Computed properties of TiMoP2 (P-6m2)

The starting structure is that of TaP (P-6m2), with Ta replaced by equal parts of Ti and Mo in one ordered arrangement.

We optimised the atoms and lattice with plane-wave PBEsol in VASP, keeping the symmetry. For comparison we relaxed it with the machine-learned potential MACE-MPA-0.

Computing times, on virtual CPUs of a shared server
Method | k-points | One run
PBEsol (VASP) | 14×14×6 | not given
rSCAN (GPAW) | 14×14×6 | 4.2 min on 2 CPUs
HSE06 (VASP) | 8×8×3 | not given
MACE-MPA-0 | n/a | under 1 s on 1 CPU
One run is the wall time to compute the 4-atom cell from scratch, at fixed geometry with those k-points, plus any analysis of its bands, orbitals and charges, which differs between methods.

The formation energy's elemental references include orthorhombic P.

data_TiMoP2
_symmetry_space_group_name_H-M 'P-6m2'
_symmetry_Int_Tables_number 187
_cell_length_a 3.181
_cell_length_b 3.181
_cell_length_c 6.567
_cell_angle_alpha 90
_cell_angle_beta 90
_cell_angle_gamma 120
loop_
_atom_site_label
_atom_site_fract_x
_atom_site_fract_y
_atom_site_fract_z
P1 0 0 0.2441
Ti1 0.6667 0.3333 0.5
Mo1 0.6667 0.3333 0

Ti has 6 P at 2.49 Å; Mo has 6 P at 2.44 Å.

Property | Method and value
Formation energy (eV/atom) | PBEsol gives −0.988, MACE-MPA-0 gives −0.864
Volume per atom (Å³) | PBEsol gives 14.39, MACE-MPA-0 gives 14.70
Bulk modulus (GPa) | MACE-MPA-0 gives 183
Highest TO phonon at Γ (cm⁻¹) | PBEsol gives 416, MACE-MPA-0 gives 284

It has no band gap in PBEsol.

At 0 K, PBEsol finds no imaginary vibration at the zone centre.